Relaxed structures: Pd2PtCd2O8

In Pd2PtCd2O8, every O atom was replaced by S or Se. Each began in the structure of Pd2PtCd2O8, and the atoms and the lattice relaxed within its symmetry.

Pd2PtCd2O8 (C2/m), relaxed in PBEsol (Quantum ESPRESSO):
{"group": "C2/m", "cell": {"a": 10.696, "b": 6.115, "c": 5.245, "beta": 108.2}, "sites": [["Cd", "4i", 0.2125, 0.5, 0.1433], ["O", "4i", 0.0999, 0, 0.3992], ["O", "4i", 0.1071, 0.5, 0.4399], ["O", "8j", 0.1112, 0.22, 0.8849], ["Pd", "4h", 0, 0.2525, 0.5], ["Pt", "2a", 0, 0, 0]]}

Pd2PtCd2S8 (C2/m), relaxed in PBEsol (Quantum ESPRESSO):
{"group": "C2/m", "cell": {"a": 11.885, "b": 7.189, "c": 6.229, "beta": 103.46}, "sites": [["Cd", "4i", 0.2014, 0.5, 0.1198], ["Pd", "4h", 0, 0.2461, 0.5], ["Pt", "2a", 0, 0, 0], ["S", "4i", 0.105, 0, 0.3781], ["S", "4i", 0.1203, 0.5, 0.4551], ["S", "8j", 0.113, 0.224, 0.8661]]}

Pd2PtCd2Se8 (C2/m), relaxed in PBEsol (Quantum ESPRESSO):
{"group": "C2/m", "cell": {"a": 11.781, "b": 7.607, "c": 6.717, "beta": 103.65}, "sites": [["Cd", "4i", 0.1899, 0.5, 0.1131], ["Pd", "4h", 0, 0.2435, 0.5], ["Pt", "2a", 0, 0, 0], ["Se", "4i", 0.1123, 0, 0.3758], ["Se", "4i", 0.1296, 0.5, 0.4624], ["Se", "8j", 0.1148, 0.2246, 0.8619]]}
